Rh8AlGa7 (R3)

This crystal was derived from PdAl (P213) by replacing Pd by Rh, then replacing 87.5% of the Al by Ga in an ordered pattern.

We optimised the atoms and lattice with plane-wave r2SCAN in our DFT code, keeping the symmetry. For comparison we relaxed it with the machine-learned potential PET-OMAD-S+D3(BJ).

Computing times, on virtual CPUs of a shared AMD EPYC server
Method | k-points | One run
r2SCAN (our DFT code) | 5×5×5 | 2.3 min on 1 CPU
r2SCAN (GPAW) | 5×5×5 | not given
TM (VASP) | 5×5×5 | not given
HSE06 (our DFT code) | 3×3×3 | 95 s on 2 CPUs
PET-OMAD-S+D3(BJ) | n/a | under 1 s on 1 CPU
PBEsol+DMFT (w2dynamics) | 6×6×6 | not given
One run is the wall time to compute the 16-atom cell from scratch, at fixed geometry with those k-points, plus any analysis of its bands, orbitals and charges, which differs between methods. DMFT's k-points and times are for primitive cells, which can have fewer atoms, and one run covers its bands and all the iterations of its loop.

The crystal is trigonal (R3). Its primitive cell in fractional coordinates:
a, b, c = 6.81, 6.816, 6.816 Å; α, β, γ = 60°, 90°, 59.97°
Ga 0.2029 0.4082 0.7951
Ga 0.7051 0.4054 0.2959
Ga 0.2029 0.5939 0.1111
Ga 0.7051 0.5936 0.6104
Ga 0.7051 0.0908 0.7987
Ga 0.2029 0.0922 0.2967
Ga 0.3881 0.908 0.796
Al 0.8888 0.9075 0.2963
Rh 0.0524 0.1051 0.9484
Rh 0.5536 0.1063 0.4468
Rh 0.0524 0.894 0.6576
Rh 0.5536 0.8933 0.1599
Rh 0.5536 0.3932 0.9469
Rh 0.0524 0.396 0.4465
Rh 0.3409 0.6061 0.447
Rh 0.8402 0.6065 0.9467

Method | Formation energy (eV/atom) | Volume per atom (Å³) | Bulk modulus (GPa)
r2SCAN | −0.700 | 13.98 | n/a
PET-OMAD-S+D3(BJ) | −0.695 | 13.33 | 198

It has no band gap in r2SCAN. Dynamical mean-field theory (PBEsol+DMFT in w2dynamics; U = 4.5 eV and J = 0.67 eV on Rh d) describes the paramagnet at 600 K. Such results depend on U and J. The paramagnet is a Fermi liquid. It has a mass enhancement of 1.1 and no large unscreened d moment.

At 0 K, PBEsol in our DFT code finds no imaginary vibration at the zone centre.